Relaxed structures: IrCoAl4

One point defect at a time was put into IrCoAl4: Al vacancy; Ir vacancy. The perfect cell has 24 atoms. Its lattice was held, and the atoms relaxed.

IrCoAl4 (P4/mmm), relaxed in PBEsol (VASP):
{"group": "P4/mmm", "cell": {"a": 4.176, "c": 5.421}, "sites": [["Al", "4i", 0, 0.5, 0.259], ["Co", "1b", 0, 0, 0.5], ["Ir", "1a", 0, 0, 0]]}

A neutral Al vacancy in IrCoAl4 (P4/mmm), 24-atom cell, relaxed in PBEsol (VASP):
23
Lattice="4.1757 4.1757 5.4206 -4.1757 4.1757 -5.4206 -4.1757 -4.1757 5.4206" pbc="T T T"
Al -2.088 4.176 -1.605
Al -4.184 2.091 -1.399
Ir -4.165 4.176 0.017
Ir -0.01 4.176 0.017
Al -2.088 0 1.41
Al -4.315 2.037 1.403
Al 0.139 2.037 1.403
Al -2.088 4.176 1.411
Al 0.139 6.314 1.403
Co -4.095 0 2.729
Co -0.081 0 2.729
Co 0.005 4.176 2.701
Al -4.167 -2.084 4.022
Al -2.088 0 4.039
Al -4.167 2.084 4.022
Al -0.009 2.084 4.022
Al 2.088 4.176 4.029
Al -2.088 4.176 4.118
Ir 0.049 4.176 5.412
Ir 4.127 4.176 5.412
Al -2.088 0 6.823
Al -0.139 2.138 6.824
Co -0.005 0 8.121

A neutral Al vacancy in IrCoAl4 (P4/mmm), 24-atom cell, relaxed in LDA (SIESTA):
23
Lattice="4.1436 4.1436 5.3845 -4.1436 4.1436 -5.3845 -4.1436 -4.1436 5.3845" pbc="T T T"
Al -2.072 4.144 -1.611
Al -4.152 2.076 -1.392
Ir -4.132 4.144 0.017
Ir -0.012 4.144 0.017
Al -2.072 0 1.403
Al -4.292 2.023 1.399
Al 0.149 2.023 1.399
Al -2.072 4.144 1.405
Al 0.149 6.265 1.399
Co -4.061 0 2.713
Co -0.082 0 2.713
Co 0.008 4.144 2.685
Al -4.135 -2.068 3.993
Al -2.072 0 4.008
Al -4.135 2.068 3.993
Al -0.008 2.068 3.993
Al 2.072 4.144 4.003
Al -2.072 4.144 4.083
Ir 0.045 4.144 5.376
Ir 4.098 4.144 5.376
Al -2.072 0 6.781
Al -0.149 2.121 6.783
Co -0.008 0 8.069

A neutral Ir vacancy in IrCoAl4 (P4/mmm), 24-atom cell, relaxed in PBEsol (VASP):
{"group": "I4/mmm", "cell": {"a": 8.351, "c": 10.841}, "sites": [["Al", "16n", 0, 0.2459, 0.1286], ["Al", "16n", 0, 0.2504, 0.3697], ["Co", "4d", 0, 0.5, 0.25], ["Co", "4e", 0, 0, 0.2432], ["Ir", "2b", 0, 0, 0.5], ["Ir", "4c", 0, 0.5, 0]]}

A neutral Ir vacancy in IrCoAl4 (P4/mmm), 24-atom cell, relaxed in LDA (SIESTA):
{"group": "I4/mmm", "cell": {"a": 8.287, "c": 10.769}, "sites": [["Al", "16n", 0, 0.2457, 0.1286], ["Al", "16n", 0, 0.2504, 0.3693], ["Co", "4d", 0, 0.5, 0.25], ["Co", "4e", 0, 0, 0.2432], ["Ir", "2b", 0, 0, 0.5], ["Ir", "4c", 0, 0.5, 0]]}
